Relaxed structures: FeNiB2

Films of FeNiB2 with (010) faces were cut to different thicknesses. Each has the bulk's composition, and bare surfaces. Indices refer to the conventional cell of the ordered crystal (Pmn21). The in-plane lattice was held at the bulk's, and all atoms relaxed.

The (010) surface of FeNiB2 (Pmn21), 5.1 Å film, relaxed in PBEsol (Quantum ESPRESSO) (doubtful):
8
Lattice="3.9259 0 0 0 3.0693 0 0 0 17.3335" pbc="T T F"
Ni 1.461 0 6.692
B 3.438 0 7.277
B 0.451 1.535 7.48
Fe 2.502 1.535 8.284
Fe 0.539 0 9.05
B 2.414 0 9.854
B 1.475 1.535 10.057
Ni 3.424 1.535 10.641

The (010) surface of FeNiB2 (Pmn21), 10.2 Å film, relaxed in PBEsol (Quantum ESPRESSO) (doubtful):
16
Lattice="3.9259 0 0 0 3.0693 0 0 0 22.4293" pbc="T T F"
Ni 1.446 0 6.687
B 3.419 0 7.277
B 0.425 1.535 7.486
Fe 2.488 1.535 8.29
Fe 0.525 0 9.034
B 2.463 0 9.708
B 1.486 1.535 10.056
Ni 3.452 1.535 10.829
Ni 1.489 0 11.6
B 3.449 0 12.374
B 0.5 1.535 12.721
Fe 2.488 1.535 13.396
Fe 0.525 0 14.139
B 2.388 0 14.943
B 1.456 1.535 15.153
Ni 3.409 1.535 15.742

The (010) surface of FeNiB2 (Pmn21), 15.3 Å film, relaxed in PBEsol (Quantum ESPRESSO) (doubtful):
24
Lattice="3.9259 0 0 0 3.0693 0 0 0 27.5251" pbc="T T F"
Ni 1.441 0 6.69
B 3.415 0 7.279
B 0.421 1.535 7.488
Fe 2.483 1.535 8.293
Fe 0.517 0 9.039
B 2.455 0 9.707
B 1.477 1.535 10.054
Ni 3.444 1.535 10.834
Ni 1.486 0 11.602
B 3.444 0 12.367
B 0.49 1.535 12.723
Fe 2.484 1.535 13.406
Fe 0.521 0 14.119
B 2.453 0 14.802
B 1.481 1.535 15.158
Ni 3.449 1.535 15.923
Ni 1.481 0 16.691
B 3.44 0 17.471
B 0.492 1.535 17.818
Fe 2.48 1.535 18.487
Fe 0.52 0 19.232
B 2.384 0 20.037
B 1.452 1.535 20.247
Ni 3.404 1.535 20.835
